Orthorhombic PtIrAlAs from first principles

This crystal was derived from PtNiAlAs (Pmn21; itself made from NiGe by substitution) by replacing Ni by Ir.

Method
We optimised the atoms and lattice with plane-wave PBE in VASP, keeping the symmetry. For comparison we relaxed it with the machine-learned potential MACE-MPA-0.

Computing times, on virtual CPUs of a shared server
Method | k-points | One run
PBE (VASP) | 10×7×6 | not given
rSCAN (GPAW) | 10×7×6 | 3.4 min on 8 CPUs
MACE-MPA-0 | n/a | under 1 s on 1 CPU
One run is the wall time to compute the 8-atom cell from scratch, at fixed geometry with those k-points, plus any analysis of its bands, orbitals and charges, which differs between methods.

The density of states is a broadened average over interpolated bands, and can be 20% or more from the value at the Fermi level itself.

Structure
data_PtIrAlAs
_symmetry_space_group_name_H-M 'Pmn21'
_symmetry_Int_Tables_number 31
_cell_length_a 3.716
_cell_length_b 5.579
_cell_length_c 6.233
_cell_angle_alpha 90
_cell_angle_beta 90
_cell_angle_gamma 90
loop_
_atom_site_label
_atom_site_fract_x
_atom_site_fract_y
_atom_site_fract_z
Al1 0 0.9345 0.4151
Ir1 0 0.2663 0.7005
As1 0 0.4332 0.0773
Pt1 0 0.7713 0.807

Stability
At 0 K, local-orbital PBE in the program SIESTA finds no imaginary vibration at the zone centre, though MACE-MPA-0 finds it unstable, with imaginary vibration in a supercell of 64 atoms (down to 31i cm⁻¹).

Properties
Property | PBE | MACE-MPA-0
Formation energy (eV/atom) | −0.531 | −0.541
Volume per atom (Å³) | 16.15 | 16.04
Bulk modulus (GPa) | n/a | 160
Density of states at E_F (states/eV per atom) | 0.25 | n/a
Highest phonon at Γ (cm⁻¹) | n/a | 301

It has no band gap in PBE, and the states at the Fermi level are mainly Ir d and Pt d.